Relaxed structures: AuGaSeTe

In AuGaSeTe, every Au atom was replaced by Cu, Ag or In. Each began in the structure of AuGaSeTe, and the atoms and the lattice relaxed within its symmetry.

AuGaSeTe (P3m1), unstable to distortion according to a learned potential, relaxed in PBEsol (VASP):
{"group": "P3m1", "cell": {"a": 4.283, "c": 6.873}, "sites": [["Au", "1c", "2/3", "1/3", 0.9613], ["Ga", "1a", 0, 0, 0.5365], ["Se", "1a", 0, 0, 0.8837], ["Te", "1c", "2/3", "1/3", 0.3685]]}

CuGaSeTe (P3m1), relaxed in PBEsol (VASP):
{"group": "P3m1", "cell": {"a": 4.075, "c": 6.709}, "sites": [["Cu", "1c", "2/3", "1/3", 0.9633], ["Ga", "1a", 0, 0, 0.5416], ["Se", "1a", 0, 0, 0.8924], ["Te", "1c", "2/3", "1/3", 0.3528]]}

AgGaSeTe (P3m1), relaxed in PBEsol (VASP):
{"group": "P3m1", "cell": {"a": 4.27, "c": 6.969}, "sites": [["Ag", "1c", "2/3", "1/3", 0.9714], ["Ga", "1a", 0, 0, 0.5375], ["Se", "1a", 0, 0, 0.8719], ["Te", "1c", "2/3", "1/3", 0.3692]]}

InGaSeTe (P3m1), unstable to distortion according to a learned potential, relaxed in PBEsol (VASP):
{"group": "P3m1", "cell": {"a": 4.867, "c": 5.865}, "sites": [["Ga", "1a", 0, 0, 0.4683], ["In", "1c", "2/3", "1/3", 0.9288], ["Se", "1a", 0, 0, 0.9255], ["Te", "1c", "2/3", "1/3", 0.4274]]}

AgGaSeTe (P3m1), held on the lattice of AuGaSeTe, relaxed in PBEsol (VASP):
{"group": "P3m1", "cell": {"a": 4.283, "c": 6.872}, "sites": [["Ag", "1c", "2/3", "1/3", 0.9682], ["Ga", "1a", 0, 0, 0.5368], ["Se", "1a", 0, 0, 0.8754], ["Te", "1c", "2/3", "1/3", 0.3695]]}
